Crystal record: Ni2SeS (P-6m2)

This crystal was modelled from NiS (P63mc) by making a 1 + 1 superlattice of S and Se (0001) planes.

How was it computed?
VASP relaxed the cell in PBE, with PBE PAW potentials (S, Ni, Se), a 450 eV cutoff, Gaussian smearing of 0.1 eV. A copy was also relaxed with the machine-learned potential PET-OMat-S and RPBE (ABINIT).

Computing times, on virtual CPUs of a shared server
Method | k-points | One run
PBE (VASP) | 13×13×8 | not given
RPBE (ABINIT) | 13×13×8 | 3.5 min on 16 CPUs
r2SCAN+rVV10 (VASP) | 13×13×8 | not given
PET-OMat-S | n/a | under 1 s on 1 CPU
One run is the wall time to compute the 4-atom cell from scratch, at fixed geometry with those k-points, plus any analysis of its bands, orbitals and charges, which differs between methods.

The density of states is a broadened average over interpolated bands, and can be 20% or more from the value at the Fermi level itself. The properties listed below are for a state with no moment on Ni. The formation energy's elemental references include the S8 molecule. The k-mesh alone can make changes of about 3% in the density of states, so its trend here is hardly resolved.

What does the calculation predict?
Property | Method and value
Formation energy (eV/atom) | PBE gives −0.242, PET-OMat-S gives −0.239
Volume per atom (Å³) | PBE gives 14.46, PET-OMat-S gives 14.40, RPBE gives 15.00
Bulk modulus (GPa) | PET-OMat-S gives 119
Density of states within 0.4 eV of E_F (states/eV per atom) | PBE gives 0.74, RPBE gives 0.79

It has no band gap in PBE, and the states at the Fermi level are mainly Ni d.

What is known of its stability?
At 0 K, PET-OMat-S finds no imaginary vibration in a supercell of 32 atoms.

Where are the atoms?
data_Ni2SeS
_symmetry_space_group_name_H-M 'P-6m2'
_symmetry_Int_Tables_number 187
_cell_length_a 3.57
_cell_length_b 3.57
_cell_length_c 5.241
_cell_angle_alpha 90
_cell_angle_beta 90
_cell_angle_gamma 120
loop_
_atom_site_label
_atom_site_fract_x
_atom_site_fract_y
_atom_site_fract_z
Se1 0.3333 0.6667 0
S1 0.6667 0.3333 0.5
Ni1 0 0 0.2601